Relaxed structures: Si4Ge3C

In Si4Ge3C, one Ge atom in 24 was replaced by P, As or Bi. All runs used one cell of 64 atoms, in which the atoms and the lattice relaxed.

P substituting for Ge in Si4Ge3C (P-43m), 1 in 24, relaxed in LDA:
{"group": "P-42m", "cell": {"a": 10.38, "c": 10.364}, "sites": [["C", "4n", 0.2476, 0.2476, 0.4999], ["C", "4n", 0.2502, 0.2502, 0.9989], ["Ge", "1a", 0, 0, 0], ["Ge", "1b", 0.5, 0.5, 0.5], ["Ge", "1d", 0.5, 0.5, 0], ["Ge", "2e", 0, 0.5, 0], ["Ge", "2f", 0, 0.5, 0.5], ["Ge", "8o", 0.0018, 0.2494, 0.2504], ["Ge", "8o", 0.2505, 0.4994, 0.2505], ["P", "1c", 0, 0, 0.5], ["Si", "4n", 0.1365, 0.1365, 0.6105], ["Si", "4n", 0.1397, 0.1397, 0.1094], ["Si", "4n", 0.36, 0.36, 0.6109], ["Si", "4n", 0.3609, 0.3609, 0.1104], ["Si", "8o", 0.1392, 0.3609, 0.3896], ["Si", "8o", 0.1397, 0.3607, 0.8878]]}

As substituting for Ge in Si4Ge3C (P-43m), 1 in 24, relaxed in LDA:
{"group": "P-42m", "cell": {"a": 10.398, "c": 10.373}, "sites": [["As", "1c", 0, 0, 0.5], ["C", "4n", 0.2494, 0.2494, 0.5], ["C", "4n", 0.2499, 0.2499, 0.9993], ["Ge", "1a", 0, 0, 0], ["Ge", "1b", 0.5, 0.5, 0.5], ["Ge", "1d", 0.5, 0.5, 0], ["Ge", "2e", 0, 0.5, 0], ["Ge", "2f", 0, 0.5, 0.5], ["Ge", "8o", 0.0016, 0.2506, 0.25], ["Ge", "8o", 0.2504, 0.4996, 0.25], ["Si", "4n", 0.1393, 0.1393, 0.1099], ["Si", "4n", 0.1411, 0.1411, 0.6136], ["Si", "4n", 0.3607, 0.3607, 0.1103], ["Si", "4n", 0.3609, 0.3609, 0.6113], ["Si", "8o", 0.1395, 0.3613, 0.3897], ["Si", "8o", 0.1396, 0.3609, 0.8885]]}

Bi substituting for Ge in Si4Ge3C (P-43m), 1 in 24, relaxed in LDA:
{"group": "P-42m", "cell": {"a": 10.444, "c": 10.402}, "sites": [["Bi", "1c", 0, 0, 0.5], ["C", "4n", 0.2494, 0.2494, 0.0004], ["C", "4n", 0.2543, 0.2543, 0.4998], ["Ge", "1a", 0, 0, 0], ["Ge", "1b", 0.5, 0.5, 0.5], ["Ge", "1d", 0.5, 0.5, 0], ["Ge", "2e", 0, 0.5, 0], ["Ge", "2f", 0, 0.5, 0.5], ["Ge", "8o", 0.001, 0.2533, 0.2491], ["Ge", "8o", 0.2502, 0.5, 0.2487], ["Si", "4n", 0.1385, 0.1385, 0.1112], ["Si", "4n", 0.1526, 0.1526, 0.6207], ["Si", "4n", 0.3605, 0.3605, 0.1103], ["Si", "4n", 0.3633, 0.3633, 0.6122], ["Si", "8o", 0.1391, 0.3614, 0.8903], ["Si", "8o", 0.1403, 0.3624, 0.3895]]}
